DyFe8NiSi2 (I41/amd)

The starting structure is that of LaNi9Si2 (I41/amd), with La replaced by Dy, and the Ni on one of its sites replaced by Fe.

VASP relaxed the atoms and the lattice in PBE, with PBE PAW potentials (Si, Fe_pv, Ni_pv, Dy_3), a 520 eV cutoff, Gaussian smearing of 0.1 eV and 5×5×5 k-points along the computed cell's own vectors. The spins are collinear and spin–orbit coupling is left out, so no moment has an orbital part. An atom's moment is the part within a sphere round it, so the atoms' moments needn't add up to the cell's. In a test, such moments on V to Ni lay typically 0.2 to 0.4 μB from measured ordered moments.

Computing times, on virtual CPUs of a shared server
Method | k-points | Work | Runs | Total CPU time
PBE (VASP) | 5×5×5 | 1 cell of 24 atoms, relaxed | 2 | 2.6 h
A total includes any relaxation, mostly from another method's geometry, and further runs for band edges, spin states, other properties or references, whose cells and meshes can differ.

The 4f electrons of Dy are frozen in the core, as in Dy³⁺, so no computed moment includes theirs. By Hund's rules the free ion has 10 μB, from spin and orbit together, and a crystal's field can lower that. The PBE formation energy is against the pure elements, each relaxed by the same method, and has no fitted corrections. In a test on known compounds, such values lay typically 0.05 eV per atom from measured enthalpies, and over 0.18 in one case of ten. It doesn't show whether the crystal is stable against other compounds.

The crystal is tetragonal, I41/amd (No. 141, origin choice 1), with a = 9.949 Å, c = 6.187 Å. These and the sites are of the conventional cell, and the computed one has 24 atoms.

Element | Site | Position | Spin moment in PBE, without the 4f electrons of Dy (μB)
Si | 8d | 1/4, 0, 0.3750 | −0.10
Fe | 32i | 0.2956, 0.1237, 0.0555 | 2.04
Ni | 4b | 0, 0, 1/2 | 0.33
Dy | 4a | 0, 0, 0 | −0.27

Property | Method and value
Net spin moment of the 24-atom cell, without the 4f electrons of Dy | PBE gives 31.78 μB
Formation energy | PBE gives −0.256 eV/atom
Volume | PBE gives 12.76 Å³ per atom

In PBE the state given has parallel spins, and no gap or one of under 0.1 eV. Its spins started with sizes of 3 μB on Fe and 1.5 μB on Ni. The crystal was relaxed from a start with parallel spins. No other order was tried, so the true one is left open. The relaxation kept the symmetry of the atoms and their starting spins. Any distortions of under 0.02 Å were then averaged out.